ScTaPd2Ga2 (Pmc21)

This crystal was built from ScTaPt2Ga2 (Pmc21; itself made from ZrPtSi by substitution) by replacing Pt by Pd.

VASP relaxed the cell in r2SCAN, with PBE PAW potentials (Sc_sv, Ga_d, Pd, Ta_pv), a 450 eV cutoff, Gaussian smearing of 0.1 eV. A copy was also relaxed with PBEsol (VASP) and the machine-learned potential MACE-MPA-0.

Computing times, on virtual CPUs of a shared Intel Xeon server
Method | k-points | One run
r2SCAN (VASP) | 9×5×6 | 4.1 min on 8 CPUs
PBEsol (VASP) | 9×5×6 | 2.5 min on 4 CPUs
r2SCAN+rVV10 (VASP) | 9×5×6 | 8.2 min on 4 CPUs
MACE-MPA-0 | n/a | under 1 s on 1 CPU
One run is the wall time to compute the 12-atom cell from scratch, at fixed geometry with those k-points, plus any analysis of its bands, orbitals and charges, which differs between methods.

The density of states is a broadened average over interpolated bands, and can be 20% or more from the value at the Fermi level itself.

Property | Method and value
Formation energy (eV/atom) | r2SCAN gives −0.600, PBEsol gives −0.598, MACE-MPA-0 gives −0.590
Volume per atom (Å³) | r2SCAN gives 16.43, PBEsol gives 16.08, MACE-MPA-0 gives 16.67
Bulk modulus (GPa) | MACE-MPA-0 gives 136
Density of states within 0.4 eV of E_F (states/eV per atom) | r2SCAN gives 0.63, PBEsol gives 0.68

It has no band gap in r2SCAN.

At 0 K, MACE-MPA-0 finds no imaginary vibration in a supercell of 48 atoms.

{"space_group": "Pmc21 (No. 26)", "abc_angstrom": [4.097, 7.67, 6.272], "angles": [90, 90, 90], "sites": [["Sc", "2a", 0, 0.5595, 0.0356], ["Ga", "2a", 0, 0.1251, 0.7532], ["Ga", "2b", 0.5, 0.3512, 0.2484], ["Ta", "2b", 0.5, 0.0353, 0.4791], ["Pd", "2a", 0, 0.1899, 0.1486], ["Pd", "2b", 0.5, 0.6807, 0.3352]]}